Relaxed structures: GeBiSbTe4

One point defect at a time was put into a sheet of GeBiSbTe4: Ge vacancy; Te vacancy (next to 3 Ge); Bi-on-Te antisite (next to 3 Bi). The perfect cell has 28 atoms. Its lattice was held, and the atoms relaxed.

A sheet of GeBiSbTe4, relaxed in PBEsol (VASP):
28
Lattice="8.454 0 0 -4.227 7.3214 0 0 0 24.1155" pbc="T T F"
Te 0 0 6.527
Te 4.227 0 6.527
Te -2.113 3.661 6.527
Te 2.113 3.661 6.527
Bi 2.113 1.22 8.311
Bi 6.34 1.22 8.311
Bi 0 4.881 8.311
Bi 4.227 4.881 8.311
Te 0 2.44 10.418
Te 4.227 2.44 10.418
Te -2.113 6.101 10.418
Te 2.113 6.101 10.418
Sb 0 0 12.398
Sb 4.227 0 12.398
Sb -2.113 3.661 12.398
Sb 2.113 3.661 12.398
Te 2.113 1.22 14.129
Te 6.34 1.22 14.129
Te 0 4.881 14.129
Te 4.227 4.881 14.129
Ge 0 2.44 16.169
Ge 4.227 2.44 16.169
Ge -2.113 6.101 16.169
Ge 2.113 6.101 16.169
Te 0 0 17.555
Te 4.227 0 17.555
Te -2.113 3.661 17.555
Te 2.113 3.661 17.555

A neutral Ge vacancy in a sheet of GeBiSbTe4, 28-atom cell, spin-polarized, relaxed in PBEsol (VASP):
27
Lattice="8.454 0 0 -4.227 7.3214 0 0 0 24.1155" pbc="T T F"
Te 0 0.007 6.537
Te 4.227 0 6.535
Te -2.108 3.657 6.537
Te 2.108 3.657 6.537
Bi 2.123 1.215 8.332
Bi 6.331 1.215 8.332
Bi 0 4.892 8.332
Bi 4.227 4.881 8.307
Te 0 2.44 10.432
Te 4.227 2.438 10.42
Te -2.112 6.102 10.42
Te 2.112 6.102 10.42
Sb 0 0.02 12.41
Sb 4.227 0 12.402
Sb -2.096 3.651 12.41
Sb 2.096 3.651 12.41
Te 2.104 1.226 14.138
Te 6.35 1.226 14.138
Te 0 4.87 14.138
Te 4.227 4.881 14.153
Ge 4.227 2.582 16.307
Ge -2.236 6.03 16.307
Ge 2.236 6.03 16.307
Te 4.227 0 17.431
Te 0 0.175 17.353
Te -1.962 3.573 17.353
Te 1.962 3.573 17.353

A neutral Te vacancy (next to 3 Ge) in a sheet of GeBiSbTe4, 28-atom cell, relaxed in PBEsol (VASP):
27
Lattice="8.454 0 0 -4.227 7.3214 0 0 0 24.1155" pbc="T T F"
Te 0 0 6.529
Te -2.048 3.698 6.503
Te 2.048 3.698 6.503
Te 0 7.246 6.503
Bi 2.127 1.228 8.248
Bi 6.327 1.228 8.248
Bi 4.227 4.865 8.248
Bi 0 4.881 8.369
Te 0 2.398 10.421
Te -2.15 6.122 10.421
Te 2.15 6.122 10.421
Te 4.227 2.44 10.484
Sb 4.227 0.003 12.359
Sb 2.116 3.659 12.359
Sb 6.338 3.659 12.359
Sb 0 0 12.454
Te 2.134 1.232 14.128
Te 6.32 1.232 14.128
Te 4.227 4.857 14.128
Te 0 4.881 14.321
Ge 0 2.594 16.103
Ge -1.981 6.024 16.103
Ge 1.981 6.024 16.103
Ge 4.227 2.44 16.185
Te -2.095 3.672 17.571
Te 2.095 3.672 17.571
Te 0 7.3 17.571

A neutral Bi-on-Te antisite (next to 3 Bi) in a sheet of GeBiSbTe4, 28-atom cell, spin-polarized, relaxed in PBEsol (VASP):
28
Lattice="8.454 0 0 -4.227 7.3214 0 0 0 24.1155" pbc="T T F"
Bi 0 0 6.337
Te -2.084 3.677 6.535
Te 2.084 3.677 6.535
Te 0 7.288 6.535
Bi 2.066 1.193 8.218
Bi 6.388 1.193 8.218
Bi 4.227 4.935 8.218
Bi 0 4.881 8.394
Te 0 2.42 10.457
Te 4.227 2.44 10.512
Te -2.131 6.112 10.457
Te 2.131 6.112 10.457
Sb 4.227 0.018 12.354
Sb 2.129 3.652 12.354
Sb 6.325 3.652 12.354
Sb 0 0 12.487
Te 0 4.881 14.137
Te 2.124 1.226 14.168
Te 6.33 1.226 14.168
Te 4.227 4.869 14.168
Ge 4.227 2.44 16.218
Ge 0 2.456 16.162
Ge -2.1 6.093 16.162
Ge 2.1 6.093 16.162
Te 0 0 17.535
Te -2.107 3.665 17.575
Te 2.107 3.665 17.575
Te 0 7.314 17.575
